Relaxed structures: Co2AlSi

Films of Co2AlSi with (110) faces were cut to different thicknesses. Each has the bulk's composition, and bare surfaces. Indices refer to the conventional cell of the ordered crystal (Fm-3m). The in-plane lattice was held at the bulk's, and all atoms relaxed.

Co2AlSi (Fm-3m), spin-polarized, relaxed in PBEsol:
{"group": "Fm-3m", "cell": {"a": 5.562}, "sites": [["Al", "4a", 0, 0, 0], ["Co", "8c", 0.25, 0.25, 0.25], ["Si", "4b", 0, 0, 0.5]]}

The (110) surface of Co2AlSi (Fm-3m), 3.9 Å film, spin-polarized, relaxed in PBEsol:
8
Lattice="3.933 0 0 0 5.5621 0 0 0 14.9663" pbc="T T F"
Al 1.966 2.781 6.283
Si 1.966 0 6.59
Co 0 1.305 6.573
Co 0 4.257 6.573
Co 1.966 1.476 8.393
Si 0 2.781 8.376
Co 1.966 4.086 8.393
Al 0 0 8.684

The (110) surface of Co2AlSi (Fm-3m), 3.9 Å film, spin-polarized, relaxed in r2SCAN (doubtful):
8
Lattice="3.9385 0 0 0 5.5699 0 0 0 14.9663" pbc="T T F"
Al 1.969 2.785 6.374
Co 0 1.32 6.483
Co 0 4.25 6.483
Si 1.969 0 6.649
Si 0 2.785 8.318
Co 1.969 1.465 8.483
Co 1.969 4.105 8.483
Al 0 0 8.592

The (110) surface of Co2AlSi (Fm-3m), 5.9 Å film, spin-polarized, relaxed in PBEsol:
12
Lattice="3.933 0 0 0 5.5621 0 0 0 16.9327" pbc="T T F"
Al 1.966 2.781 6.242
Si 1.966 0 6.52
Co 0 1.363 6.599
Co 0 4.199 6.599
Al 0 0 8.466
Co 1.966 1.444 8.466
Si 0 2.781 8.466
Co 1.966 4.118 8.466
Co 0 1.363 10.333
Co 0 4.199 10.333
Si 1.966 0 10.413
Al 1.966 2.781 10.691

The (110) surface of Co2AlSi (Fm-3m), 5.9 Å film, spin-polarized, relaxed in r2SCAN (doubtful):
12
Lattice="3.9385 0 0 0 5.5699 0 0 0 16.9327" pbc="T T F"
Al 1.969 2.785 6.327
Si 1.969 0 6.557
Co 0 1.36 6.553
Co 0 4.21 6.553
Al 0 0 8.466
Co 1.969 1.436 8.466
Si 0 2.785 8.466
Co 1.969 4.134 8.466
Si 1.969 0 10.375
Co 0 1.36 10.379
Co 0 4.21 10.379
Al 1.969 2.785 10.605

The (110) surface of Co2AlSi (Fm-3m), 7.9 Å film, spin-polarized, relaxed in PBEsol:
16
Lattice="3.933 0 0 0 5.5621 0 0 0 18.899" pbc="T T F"
Al 1.966 2.781 6.264
Si 1.966 0 6.473
Co 0 1.343 6.608
Co 0 4.219 6.608
Si 0 2.781 8.416
Al 0 0 8.49
Co 1.966 1.403 8.494
Co 1.966 4.159 8.494
Co 0 1.378 10.406
Al 1.966 2.781 10.409
Co 0 4.184 10.406
Si 1.966 0 10.483
Co 1.966 1.438 12.291
Co 1.966 4.124 12.291
Si 0 2.781 12.426
Al 0 0 12.635

The (110) surface of Co2AlSi (Fm-3m), 7.9 Å film, spin-polarized, relaxed in r2SCAN (doubtful):
16
Lattice="3.9385 0 0 0 5.5699 0 0 0 18.899" pbc="T T F"
Al 1.969 2.785 6.353
Si 1.969 0 6.541
Co 0 1.357 6.554
Co 0 4.213 6.554
Si 0 2.785 8.409
Al 0 0 8.467
Co 1.969 1.405 8.495
Co 1.969 4.164 8.495
Co 0 1.379 10.404
Al 1.969 2.785 10.432
Co 0 4.19 10.404
Si 1.969 0 10.49
Co 1.969 1.428 12.345
Co 1.969 4.142 12.345
Si 0 2.785 12.358
Al 0 0 12.546
